Relaxed structures: Ti8C5

One point defect at a time was put into Ti8C5: C vacancy (site 2 of 3); Ti vacancy (4-fold site); Ti vacancy (3-fold site). The perfect cell has 26 atoms. Its lattice was held, and the atoms relaxed.

A neutral C vacancy (site 2 of 3) in Ti8C5 (R-3m), 26-atom cell, relaxed in r2SCAN (VASP):
{"group": "R-3m", "cell": {"a": 6.127, "c": 29.731}, "sites": [["C", "3a", 0, 0, 0], ["C", "6c", 0, 0, 0.25], ["C", "9d", 0, 0.5, 0.5], ["C", "9e", 0, 0.5, 0], ["Ti", "6c", 0, 0, 0.1284], ["Ti", "6c", 0, 0, 0.3727], ["Ti", "18h", 0.0086, 0.5043, 0.3727], ["Ti", "18h", 0.0169, 0.5084, 0.8743]]}

A neutral C vacancy (site 2 of 3) in Ti8C5 (R-3m), 26-atom cell, relaxed in PBEsol (VASP):
{"group": "R-3m", "cell": {"a": 6.076, "c": 29.46}, "sites": [["C", "3a", 0, 0, 0], ["C", "6c", 0, 0, 0.2499], ["C", "9d", 0, 0.5, 0.5], ["C", "9e", 0, 0.5, 0], ["Ti", "6c", 0, 0, 0.1281], ["Ti", "6c", 0, 0, 0.3727], ["Ti", "18h", 0.0085, 0.5042, 0.3728], ["Ti", "18h", 0.0162, 0.5081, 0.8742]]}

A neutral Ti vacancy (4-fold site) in Ti8C5 (R-3m), 26-atom cell, relaxed in r2SCAN (VASP):
25
Lattice="3.0634 -5.306 0 3.0634 5.306 0 0 3.5373 9.9102" pbc="T T T"
Ti 3.055 -3.588 1.307
Ti 1.497 -0.864 1.301
Ti 4.635 -0.852 1.307
Ti 3.067 1.766 1.319
C 3.061 -1.767 2.444
C 1.525 0.879 2.473
C 4.59 0.887 2.514
C 3.064 3.546 2.473
Ti 1.543 2.647 3.636
Ti 3.052 0.062 3.684
Ti 4.536 2.632 3.684
Ti 3.055 5.311 3.658
C 2.993 1.809 4.914
Ti 3.049 -1.76 6.273
Ti 1.601 0.891 6.265
Ti 3.093 3.474 6.265
C 1.539 2.649 7.413
C 3.016 -0.04 7.456
C 4.607 2.714 7.456
C 3.123 5.272 7.506
Ti 3.136 1.727 8.511
Ti 1.489 4.418 8.559
Ti 4.644 4.394 8.648
Ti 3.045 7.114 8.559
C 0.018 3.527 9.907

A neutral Ti vacancy (4-fold site) in Ti8C5 (R-3m), 26-atom cell, relaxed in PBEsol (VASP):
25
Lattice="3.0382 -5.2622 0 3.0382 5.2622 0 0 3.5082 9.8199" pbc="T T T"
Ti 3.031 -3.557 1.294
Ti 1.488 -0.859 1.286
Ti 4.596 -0.846 1.294
Ti 3.043 1.751 1.298
C 3.04 -1.755 2.434
C 1.516 0.87 2.449
C 3.042 3.514 2.449
C 4.554 0.879 2.488
Ti 3.028 0.058 3.649
Ti 1.539 2.62 3.597
Ti 4.502 2.611 3.649
Ti 3.036 5.263 3.625
C 2.973 1.792 4.872
Ti 3.02 -1.743 6.218
Ti 1.579 0.885 6.212
Ti 3.061 3.452 6.212
C 3.001 -0.033 7.379
C 1.523 2.629 7.35
C 4.567 2.68 7.379
C 3.093 5.231 7.422
Ti 3.103 1.717 8.449
Ti 1.474 4.382 8.49
Ti 3.018 7.057 8.49
Ti 4.599 4.361 8.57
C 0.013 3.501 9.815

A neutral Ti vacancy (3-fold site) in Ti8C5 (R-3m), 26-atom cell, relaxed in r2SCAN (VASP):
{"group": "R3m", "cell": {"a": 6.127, "c": 29.731}, "sites": [["C", "3a", 0, 0, 0.2497], ["C", "3a", 0, 0, 0.5012], ["C", "3a", 0, 0, 0.7511], ["C", "3a", 0, 0, 0.9988], ["C", "9b", 0.0136, 0.5068, 0.2516], ["C", "9b", 0.1678, 0.3355, 0.083], ["Ti", "3a", 0, 0, 0.1218], ["Ti", "3a", 0, 0, 0.3767], ["Ti", "3a", 0, 0, 0.6246], ["Ti", "9b", 0.0098, 0.5049, 0.1225], ["Ti", "9b", 0.0157, 0.5078, 0.621], ["Ti", "9b", 0.1706, 0.3411, 0.7104], ["Ti", "9b", 0.172, 0.344, 0.211]]}
